Tetragonal Na2Mg2PAs from first principles

The starting structure is a calculated one from the Open Quantum Materials Database.

How was it computed?
Structure relaxed by r2SCAN in the program VASP. Relaxed separately: PBEsol (VASP).

Computing times, on virtual CPUs of a shared AMD EPYC server
Method | k-points | One run
r2SCAN (VASP) | 6×6×4 | 96 s on 1 CPU
PBEsol (VASP) | 6×6×4 | 32 s on 1 CPU
SCAN (VASP) | 6×6×4 | 2.8 min on 1 CPU
DD-PBE0 (VASP) | 3×3×2 | 35 s on 1 CPU
HSE06 (VASP) | 4×4×3 | 2.1 min on 4 CPUs
One run is the wall time to compute the 6-atom cell from scratch, at fixed geometry with those k-points, plus any analysis of its bands, orbitals and charges, which differs between methods. One run of DD-PBE0 (VASP) leaves out the run for its permittivity. Semilocal runs correct the energies, forces and stresses of HSE06 (VASP) for a coarse k-mesh, and a single run's time leaves them out.

The formation energy's elemental references include orthorhombic P. For the thermal conductivity, force constants were fitted to randomly displaced supercells, with k-meshes of their own, for the phonons' Boltzmann equation with three-phonon, four-phonon and isotope scattering. The crystal is perfect, ordered and at its 0 K volume, and conduction and scattering by electrons are left out. With r2SCAN or PBEsol, half of about 90 measured crystals came within a fifth and nine in ten within a factor of 2, not counting the softest and most anharmonic, for which no value is given. Heat that tunnels between modes is added, by Wigner's formula. Where no program gave Born charges under r2SCAN, PBEsol's were used, which in eleven tests changed a value by up to 4%. Where vibrations are sensitive to thermal motion, as here, PBEsol has typically come out a sixth too low. A random alloy can conduct several times less than an ordered one, and tens of times less if its masses differ widely. A learned potential lacks long-range dipole forces, and is typically 10 to 25% from DFT.

Where are the atoms?
{"space_group": "P4mm (No. 99)", "abc_angstrom": [4.339, 4.339, 6.994], "angles": [90, 90, 90], "sites": [["Na", "1a", 0, 0, 0.998], ["Na", "1b", 0.5, 0.5, 0.2608], ["Mg", "2c", 0, 0.5, 0.6364], ["P", "1b", 0.5, 0.5, 0.8422], ["As", "1a", 0, 0, 0.416]]}

What does the calculation predict?
Method | Band gap (eV) | Formation energy (eV/atom) | Volume per atom (Å³) | Mean lattice thermal conductivity at 300 K (W/(m K))
r2SCAN | 1.99 | −0.781 | 21.94 | 1.88
PBEsol | 1.28 | −0.615 | 21.92 | n/a

In r2SCAN the gap is direct; the valence edge is mainly As p and P p; the conduction edge is mainly P s, As s and Na s.

What is known of its stability?
At 0 K, PBEsol finds no imaginary vibration at the zone centre.